Cu3TeSe (Pmm2)

Cu3TeSe was derived from Cu3Te2 (P4mm) by making a 3 + 3 superlattice of Te and Se (100) planes.

VASP relaxed the cell in PBEsol, with PBE PAW potentials (Cu, Se, Te), a 500 eV cutoff, Gaussian smearing of 0.1 eV. A copy was also relaxed with the machine-learned potential PET-OMat-S.

Computing times, on virtual CPUs of a shared server
Method | k-points | One run
PBEsol (VASP) | 8×5×3 | not given
r2SCAN (GPAW) | 8×5×3 | 3.4 min on 8 CPUs
PET-OMat-S | n/a | under 1 s on 1 CPU
One run is the wall time to compute the 15-atom cell from scratch, at fixed geometry with those k-points, plus any analysis of its bands, orbitals and charges, which differs between methods.

The density of states is a broadened average over interpolated bands, and can be 20% or more from the value at the Fermi level itself.

Method | Formation energy (eV/atom) | Volume per atom (Å³) | Bulk modulus (GPa) | Density of states within 0.4 eV of E_F (states/eV per atom)
PBEsol | −0.072 | 17.45 | n/a | 0.42
PET-OMat-S | −0.072 | 18.33 | 69 | n/a

It has no band gap in PBEsol.

At 0 K, PET-OMat-S finds no imaginary vibration in a supercell of 60 atoms.

The crystal is orthorhombic, Pmm2 (No. 25), with a = 3.907 Å, b = 11.672 Å, c = 5.739 Å. Its sites are Cu 1b (0, 1/2, 0.017), 2g (0, 0.1765, 0.015), 2h (1/2, 0.3400, 0.022), 1c (1/2, 0, 0.005), 2g (0, 0.3426, 0.702), 1a (0, 0, 0.735); Se 2g (0, 0.3378, 0.277), 1d (1/2, 1/2, 0.723); Te 1a (0, 0, 0.287), 2h (1/2, 0.1744, 0.696).